Relaxed structures: InBiO2

In InBiO2, every Bi atom was replaced by Y, Sb or Au. Each began in the structure of InBiO2, and the atoms and the lattice relaxed within its symmetry.

InBiO2 (P63/mmc), relaxed in rev-vdW-DF2 (VASP):
{"group": "P6_3/mmc", "cell": {"a": 3.369, "c": 13.907}, "sites": [["Bi", "2c", "1/3", "2/3", 0.25], ["In", "2a", 0, 0, 0], ["O", "4f", "1/3", "2/3", 0.0785]]}

InBiO2 (P63/mmc), relaxed in SCAN (VASP):
{"group": "P6_3/mmc", "cell": {"a": 3.348, "c": 13.825}, "sites": [["Bi", "2c", "1/3", "2/3", 0.25], ["In", "2a", 0, 0, 0], ["O", "4f", "1/3", "2/3", 0.0777]]}

InBiO2 (P63/mmc), relaxed in LDA (CP2K):
{"group": "P6_3/mmc", "cell": {"a": 3.329, "c": 13.723}, "sites": [["Bi", "2c", "1/3", "2/3", 0.25], ["In", "2a", 0, 0, 0], ["O", "4f", "1/3", "2/3", 0.0781]]}

InYO2 (P63/mmc), relaxed in PBEsol (our DFT code):
{"group": "P6_3/mmc", "cell": {"a": 3.447, "c": 12.855}, "sites": [["In", "2a", 0, 0, 0], ["O", "4f", "1/3", "2/3", 0.0799], ["Y", "2c", "1/3", "2/3", 0.25]]}

InYO2 (P63/mmc), relaxed in rev-vdW-DF2 (VASP):
{"group": "P6_3/mmc", "cell": {"a": 3.466, "c": 12.996}, "sites": [["In", "2a", 0, 0, 0], ["O", "4f", "1/3", "2/3", 0.0806], ["Y", "2c", "1/3", "2/3", 0.25]]}

InYO2 (P63/mmc), relaxed in SCAN (VASP):
{"group": "P6_3/mmc", "cell": {"a": 3.446, "c": 12.93}, "sites": [["In", "2a", 0, 0, 0], ["O", "4f", "1/3", "2/3", 0.0793], ["Y", "2c", "1/3", "2/3", 0.25]]}

InYO2 (P63/mmc), relaxed in HSE06 (our DFT code):
{"group": "P6_3/mmc", "cell": {"a": 3.458, "c": 12.851}, "sites": [["In", "2a", 0, 0, 0], ["O", "4f", "1/3", "2/3", 0.0791], ["Y", "2c", "1/3", "2/3", 0.25]]}

InYO2 (P63/mmc), relaxed in LDA (CP2K):
{"group": "P6_3/mmc", "cell": {"a": 3.424, "c": 12.767}, "sites": [["In", "2a", 0, 0, 0], ["O", "4f", "1/3", "2/3", 0.0801], ["Y", "2c", "1/3", "2/3", 0.25]]}

InSbO2 (P63/mmc), relaxed in r2SCAN (our DFT code):
{"group": "P6_3/mmc", "cell": {"a": 3.313, "c": 13.474}, "sites": [["In", "2a", 0, 0, 0], ["O", "4f", "1/3", "2/3", 0.0811], ["Sb", "2c", "1/3", "2/3", 0.25]]}

InSbO2 (P63/mmc), relaxed in PBEsol (our DFT code):
{"group": "P6_3/mmc", "cell": {"a": 3.304, "c": 13.477}, "sites": [["In", "2a", 0, 0, 0], ["O", "4f", "1/3", "2/3", 0.0818], ["Sb", "2c", "1/3", "2/3", 0.25]]}

InSbO2 (P63/mmc), relaxed in rev-vdW-DF2 (VASP):
{"group": "P6_3/mmc", "cell": {"a": 3.331, "c": 13.57}, "sites": [["In", "2a", 0, 0, 0], ["O", "4f", "1/3", "2/3", 0.082], ["Sb", "2c", "1/3", "2/3", 0.25]]}

InSbO2 (P63/mmc), relaxed in SCAN (VASP):
{"group": "P6_3/mmc", "cell": {"a": 3.31, "c": 13.474}, "sites": [["In", "2a", 0, 0, 0], ["O", "4f", "1/3", "2/3", 0.0812], ["Sb", "2c", "1/3", "2/3", 0.25]]}

InSbO2 (P63/mmc), relaxed in HSE06 (our DFT code):
{"group": "P6_3/mmc", "cell": {"a": 3.3, "c": 13.441}, "sites": [["In", "2a", 0, 0, 0], ["O", "4f", "1/3", "2/3", 0.081], ["Sb", "2c", "1/3", "2/3", 0.25]]}

InAuO2 (P63/mmc), relaxed in rev-vdW-DF2 (VASP):
{"group": "P6_3/mmc", "cell": {"a": 3.335, "c": 12.453}, "sites": [["Au", "2c", "1/3", "2/3", 0.25], ["In", "2a", 0, 0, 0], ["O", "4f", "1/3", "2/3", 0.0848]]}

InAuO2 (P63/mmc), relaxed in SCAN (VASP):
{"group": "P6_3/mmc", "cell": {"a": 3.325, "c": 12.266}, "sites": [["Au", "2c", "1/3", "2/3", 0.25], ["In", "2a", 0, 0, 0], ["O", "4f", "1/3", "2/3", 0.0844]]}

InAuO2 (P63/mmc), relaxed in HSE06 (our DFT code):
{"group": "P6_3/mmc", "cell": {"a": 3.327, "c": 12.309}, "sites": [["Au", "2c", "1/3", "2/3", 0.25], ["In", "2a", 0, 0, 0], ["O", "4f", "1/3", "2/3", 0.084]]}

InYO2 (P63/mmc), held on the lattice of InBiO2, relaxed in r2SCAN (our DFT code):
{"group": "P6_3/mmc", "cell": {"a": 3.352, "c": 13.814}, "sites": [["In", "2a", 0, 0, 0], ["O", "4f", "1/3", "2/3", 0.0827], ["Y", "2c", "1/3", "2/3", 0.25]]}

InYO2 (P63/mmc), held on the lattice of InBiO2, relaxed in PBEsol (our DFT code):
{"group": "P6_3/mmc", "cell": {"a": 3.344, "c": 13.794}, "sites": [["In", "2a", 0, 0, 0], ["O", "4f", "1/3", "2/3", 0.084], ["Y", "2c", "1/3", "2/3", 0.25]]}

InYO2 (P63/mmc), held on the lattice of InBiO2, relaxed in rev-vdW-DF2 (VASP):
{"group": "P6_3/mmc", "cell": {"a": 3.369, "c": 13.904}, "sites": [["In", "2a", 0, 0, 0], ["O", "4f", "1/3", "2/3", 0.0843], ["Y", "2c", "1/3", "2/3", 0.25]]}

InYO2 (P63/mmc), held on the lattice of InBiO2, relaxed in SCAN (VASP):
{"group": "P6_3/mmc", "cell": {"a": 3.348, "c": 13.824}, "sites": [["In", "2a", 0, 0, 0], ["O", "4f", "1/3", "2/3", 0.083], ["Y", "2c", "1/3", "2/3", 0.25]]}

InYO2 (P63/mmc), held on the lattice of InBiO2, relaxed in HSE06 (our DFT code):
{"group": "P6_3/mmc", "cell": {"a": 3.338, "c": 13.767}, "sites": [["In", "2a", 0, 0, 0], ["O", "4f", "1/3", "2/3", 0.0826], ["Y", "2c", "1/3", "2/3", 0.25]]}
